Relaxed structures: MnNi2In

One point defect at a time was put into MnNi2In: Mn vacancy; Ni-on-Mn antisite; Ni vacancy. The perfect cell has 32 atoms. Its lattice was held, and the atoms relaxed.

A neutral Mn vacancy in MnNi2In (Fm-3m), 32-atom cell, spin-polarized, relaxed in PBE (VASP):
{"group": "Fm-3m", "cell": {"a": 12.122}, "sites": [["In", "8c", 0.25, 0.25, 0.25], ["In", "24e", 0, 0, 0.2544], ["Mn", "4a", 0, 0, 0], ["Mn", "24d", 0, 0.25, 0.25], ["Ni", "32f", 0.124, 0.124, 0.124], ["Ni", "32f", 0.1272, 0.1272, 0.3728]]}

A neutral Ni-on-Mn antisite in MnNi2In (Fm-3m), 32-atom cell, spin-polarized, relaxed in PBE (VASP):
{"group": "Fm-3m", "cell": {"a": 12.122}, "sites": [["In", "8c", 0.25, 0.25, 0.25], ["In", "24e", 0, 0, 0.2519], ["Mn", "4a", 0, 0, 0], ["Mn", "24d", 0, 0.25, 0.25], ["Ni", "4b", 0, 0, 0.5], ["Ni", "32f", 0.1242, 0.1242, 0.1242], ["Ni", "32f", 0.1245, 0.1245, 0.3755]]}

A neutral Ni vacancy in MnNi2In (Fm-3m), 32-atom cell, spin-polarized, relaxed in PBE (VASP):
{"group": "F-43m", "cell": {"a": 12.122}, "sites": [["In", "16e", 0.1243, 0.1243, 0.1243], ["In", "16e", 0.1313, 0.1313, 0.6313], ["Mn", "16e", 0.1238, 0.1238, 0.3762], ["Mn", "16e", 0.1246, 0.3754, 0.6246], ["Ni", "4a", 0, 0, 0], ["Ni", "4b", 0, 0, 0.5], ["Ni", "4c", 0.25, 0.25, 0.25], ["Ni", "24f", 0, 0, 0.2529], ["Ni", "24g", 0.0045, 0.25, 0.25]]}
